Relaxed structures: BaB6

Films of BaB6 with (311) faces were cut to different thicknesses. Each has the bulk's composition, and bare surfaces. The in-plane lattice was held at the bulk's, and all atoms relaxed.

The (311) surface of BaB6 (Pm-3m), 3.8 Å film, relaxed in r2SCAN:
21
Lattice="6.0349 0 0 -3.0175 10.0078 0 0 0 16.545" pbc="T T F"
B 3.017 0.519 6.72
Ba 0 7.548 6.786
B -0.763 2.672 6.974
B 0.763 2.672 6.974
B 2.116 1.796 7.264
B 3.919 1.796 7.264
B 0 3.957 7.766
B 3.017 7.705 7.849
B 2.085 0.112 8.057
B 3.95 0.112 8.057
Ba 3.017 4.549 8.272
B -2.085 8.986 8.488
B 2.085 8.986 8.488
B 3.017 1.393 8.696
B 0 5.141 8.779
B -2.116 7.302 9.281
B 2.116 7.302 9.281
B -0.763 6.426 9.571
B 0.763 6.426 9.571
Ba 0 1.55 9.759
B 3.017 8.579 9.825

The (311) surface of BaB6 (Pm-3m), 3.8 Å film, relaxed in PBEsol:
21
Lattice="5.9975 0 0 -2.9987 9.9457 0 0 0 16.545" pbc="T T F"
B 2.999 0.502 6.7
B -0.766 2.678 6.939
B 0.766 2.678 6.939
Ba 0 7.495 6.863
B 2.103 1.789 7.24
B 3.894 1.789 7.24
B 0 3.941 7.751
B 2.999 7.635 7.865
B 2.07 0.117 8.049
B 3.927 0.117 8.049
Ba 2.999 4.521 8.272
B -2.07 8.925 8.496
B 2.07 8.925 8.496
B 2.999 1.406 8.68
B 0 5.101 8.794
B -2.103 7.253 9.305
B 2.103 7.253 9.305
B -0.766 6.364 9.606
B 0.766 6.364 9.606
Ba 0 1.547 9.682
B 2.999 8.539 9.845

The (311) surface of BaB6 (Pm-3m), 5.1 Å film, relaxed in r2SCAN:
28
Lattice="6.0349 0 0 -3.0175 10.0078 0 0 0 17.8238" pbc="T T F"
B 3.017 0.497 6.637
B -0.827 2.842 7.011
B 0.827 2.842 7.011
Ba 0 7.274 7.022
B 2.08 1.758 7.174
B 3.955 1.758 7.174
B 0 4.037 7.695
B 2.074 0.083 7.937
B 3.961 0.083 7.937
B 3.017 7.689 7.966
Ba 3.017 4.55 8.095
B -2.103 9.012 8.453
B 2.103 9.012 8.453
B 3.017 1.365 8.64
B 0 5.003 9.183
B -2.103 7.364 9.37
B 2.103 7.364 9.37
Ba 0 1.819 9.729
B -0.944 6.286 9.887
B 0.944 6.286 9.887
B 3.017 8.687 9.858
B 3.017 2.332 10.129
B -0.938 4.611 10.65
B 0.938 4.611 10.65
B 2.19 3.527 10.813
B 3.845 3.527 10.813
Ba 0 9.103 10.802
B 0 5.871 11.187

The (311) surface of BaB6 (Pm-3m), 5.1 Å film, relaxed in PBEsol:
28
Lattice="5.9975 0 0 -2.9987 9.9457 0 0 0 17.8238" pbc="T T F"
B 2.999 0.495 6.606
B -0.838 2.86 7.024
B 0.838 2.86 7.024
Ba 0 7.234 7.072
B 2.066 1.756 7.176
B 3.932 1.756 7.176
B 0 4.056 7.68
B 2.063 0.083 7.921
B 3.934 0.083 7.921
B 2.999 7.621 7.961
Ba 2.999 4.529 8.15
B -2.088 8.952 8.448
B 2.088 8.952 8.448
B 2.999 1.365 8.64
B 0 4.964 9.184
B -2.088 7.323 9.376
B 2.088 7.323 9.376
Ba 0 1.8 9.674
B -0.936 6.246 9.903
B 0.936 6.246 9.903
B 2.999 8.653 9.863
B 2.999 2.273 10.144
B -0.933 4.574 10.648
B 0.933 4.574 10.648
B 2.16 3.469 10.8
B 3.837 3.469 10.8
Ba 0 9.041 10.752
B 0 5.835 11.217

The (311) surface of BaB6 (Pm-3m), 6.4 Å film, relaxed in r2SCAN:
35
Lattice="6.0349 0 0 -3.0175 10.0078 0 0 0 19.1027" pbc="T T F"
B 3.017 0.54 6.817
B -0.851 2.877 6.984
B 0.851 2.877 6.984
Ba 0 7.304 6.99
B 2.054 1.774 7.243
B 3.981 1.774 7.243
B 0 4.124 7.484
B 3.017 7.676 7.824
B 2.071 0.084 8.088
B 3.964 0.084 8.088
Ba 3.017 4.622 8.098
B -2.139 8.989 8.584
B 2.139 8.989 8.584
B 3.017 1.423 8.726
B 0 4.988 9.016
B -2.115 7.369 9.301
B 2.115 7.369 9.301
Ba 0 1.82 9.551
B -0.902 6.278 9.801
B 0.902 6.278 9.801
B 3.017 8.659 10.087
B 3.017 2.216 10.376
B -0.878 4.658 10.518
B 0.878 4.658 10.518
B 2.071 3.555 11.014
B 3.964 3.555 11.014
Ba 0 9.025 11.004
B 0 5.971 11.278
B 3.017 9.523 11.619
B 2.054 1.865 11.859
B 3.981 1.865 11.859
B 0.851 0.762 12.119
B 5.184 0.762 12.119
Ba 3.017 6.343 12.112
B 3.017 3.099 12.286

The (311) surface of BaB6 (Pm-3m), 6.4 Å film, relaxed in PBEsol:
35
Lattice="5.9975 0 0 -2.9987 9.9457 0 0 0 19.1027" pbc="T T F"
B 2.999 0.518 6.763
B -0.858 2.884 7.008
B 0.858 2.884 7.008
Ba 0 7.281 7.036
B 2.048 1.764 7.249
B 3.949 1.764 7.249
B 0 4.131 7.488
B 2.999 7.626 7.838
B 2.063 0.092 8.073
B 3.934 0.092 8.073
Ba 2.999 4.569 8.175
B -2.12 8.941 8.577
B 2.12 8.941 8.577
B 2.999 1.423 8.73
B 0 4.948 9.028
B -2.098 7.321 9.298
B 2.098 7.321 9.298
Ba 0 1.808 9.551
B -0.9 6.241 9.804
B 0.9 6.241 9.804
B 2.999 8.615 10.075
B 2.999 2.194 10.373
B -0.879 4.622 10.526
B 0.879 4.622 10.526
Ba 0 8.993 10.927
B 2.063 3.525 11.029
B 3.934 3.525 11.029
B 0 5.936 11.265
B 2.999 9.431 11.615
B 2.048 1.852 11.854
B 3.949 1.852 11.854
B 0.858 0.732 12.094
B 5.139 0.732 12.094
Ba 2.999 6.282 12.067
B 2.999 3.098 12.339
